Monoclinic Au8Ga3Sn2 from first principles

The starting structure is a calculated one from the Alexandria database (agm003354735).

Structure relaxed by r2SCAN in our DFT code. Relaxed separately: PBEsol (our DFT code).

Computing times, on virtual CPUs of a shared AMD EPYC server
Method | k-points | One run
r2SCAN (our DFT code) | 5×5×6 | 69 s on 2 CPUs
r2SCAN (VASP) | 5×5×6 | not given
PBEsol (our DFT code) | 5×5×6 | 75 s on 1 CPU
HSE06 (our DFT code) | 5×5×6 | 81 s on 12 CPUs
One run is the wall time to compute the 13-atom cell from scratch, at fixed geometry with those k-points, plus any analysis of its bands, orbitals and charges, which differs between methods.

The density of states is a broadened average over interpolated bands, and can be 20% or more from the value at the Fermi level itself.

Monoclinic, C2/m (No. 12), with a = 13.845 Å, b = 7.840 Å, c = 5.051 Å, β = 101.8°
Ga 2a (0, 0, 0), 4h (0, 0.227, 1/2)
Sn 4i (0.6799, 0, 0.198)
Au 4i (0.1418, 0, 0.411), 4i (0.3949, 0, 0.354), 8j (0.3492, 0.312, 0.080)

Property | r2SCAN | PBEsol
Formation energy (eV/atom) | −0.081 | −0.098
Volume per atom (Å³) | 20.64 | 20.08
Bulk modulus (GPa) | n/a | 88
Density of states within 0.4 eV of E_F (states/eV per atom) | 0.30 | 0.31
Shear modulus (GPa) | n/a | 24
Debye temperature from elasticity (K) | n/a | 168
Highest phonon at Γ (cm⁻¹) | n/a | 229

It has no band gap in r2SCAN. It has none in HSE06 either. The machine-learned potential MACE-MPA-0 has no result, as it relaxes the parent to another structure.

At 0 K, PBEsol finds no imaginary vibration at the zone centre.